Relaxed structures: Zr2TiSSe5

Sheets with different numbers of layers were taken from layered Zr2TiSSe5, stacked as in the bulk. Each sheet stands free in vacuum, and its atoms and in-plane lattice relaxed.

A sheet of Zr2TiSSe5 (Cm), 1 layer, relaxed in PBE+D3(BJ) (VASP):
9
Lattice="9.6628 0.0003 0 -0.6917 3.5898 0 0 0 16.2524" pbc="T T F"
Se 2.046 0.394 6.487
Se 4.935 2.812 6.541
Se 8.2 1.58 6.56
Ti 6.184 1.191 8.122
Zr 2.819 2.405 8.111
Zr 8.936 3.583 8.166
S 4.224 0.814 9.5
Se 6.781 3.168 9.673
Se 0.732 2.003 9.772

A sheet of Zr2TiSSe5 (Cm), 2 layers, relaxed in PBE+D3(BJ) (VASP):
18
Lattice="9.6411 0.0004 0 -0.6901 3.5816 0 0 0 22.188" pbc="T T F"
Se 2.059 0.397 6.468
Se 8.165 1.573 6.528
Se 4.924 2.806 6.535
Ti 6.167 1.188 8.131
Zr 2.819 2.401 8.105
Zr 8.919 3.576 8.119
S 4.213 0.812 9.511
Se 0.718 1.996 9.733
Se 6.778 3.163 9.657
Se 2.134 0.411 12.493
Se 8.213 1.582 12.453
Se 4.71 2.765 12.495
Zr 0.025 0.005 14.082
Zr 6.125 1.18 14.11
Ti 2.697 2.377 14.055
S 0.75 2.002 15.461
Se 3.981 0.767 15.621
Se 6.887 3.184 15.727
